Relaxed structures: CsCl

The crystal structure of CsCl was changed from CsCl type to wurtzite, rocksalt or zinc blende. The composition was held, and the atoms and the lattice relaxed within each structure's symmetry.

CsCl (Pm-3m), relaxed in PBE+D3 (CP2K):
{"group": "Pm-3m", "cell": {"a": 4.195}, "sites": [["Cl", "1b", 0.5, 0.5, 0.5], ["Cs", "1a", 0, 0, 0]]}

CsCl (P63/mmc), relaxed in PBEsol (VASP):
{"group": "P6_3/mmc", "cell": {"a": 5.837, "c": 6.851}, "sites": [["Cl", "2c", "1/3", "2/3", 0.25], ["Cs", "2d", "1/3", "2/3", 0.75]]}

CsCl (P63/mmc), relaxed in PBE (Quantum ESPRESSO):
{"group": "P6_3/mmc", "cell": {"a": 5.963, "c": 7.01}, "sites": [["Cl", "2c", "1/3", "2/3", 0.25], ["Cs", "2d", "1/3", "2/3", 0.75]]}

CsCl (P63/mmc), relaxed in PBE+D3 (CP2K):
{"group": "P6_3/mmc", "cell": {"a": 5.933, "c": 7.089}, "sites": [["Cl", "2c", "1/3", "2/3", 0.25], ["Cs", "2d", "1/3", "2/3", 0.75]]}

CsCl (Fm-3m), relaxed in PBE+D3 (CP2K):
{"group": "Fm-3m", "cell": {"a": 7.119}, "sites": [["Cl", "4b", 0, 0, 0.5], ["Cs", "4a", 0, 0, 0]]}

CsCl (F-43m), relaxed in PBEsol (VASP):
{"group": "F-43m", "cell": {"a": 7.662}, "sites": [["Cl", "4d", 0.25, 0.25, 0.75], ["Cs", "4a", 0, 0, 0]]}

CsCl (F-43m), relaxed in PBE (Quantum ESPRESSO):
{"group": "F-43m", "cell": {"a": 7.812}, "sites": [["Cl", "4d", 0.25, 0.25, 0.75], ["Cs", "4a", 0, 0, 0]]}

CsCl (F-43m), relaxed in PBE+D3 (CP2K):
{"group": "F-43m", "cell": {"a": 7.813}, "sites": [["Cl", "4d", 0.25, 0.25, 0.75], ["Cs", "4a", 0, 0, 0]]}
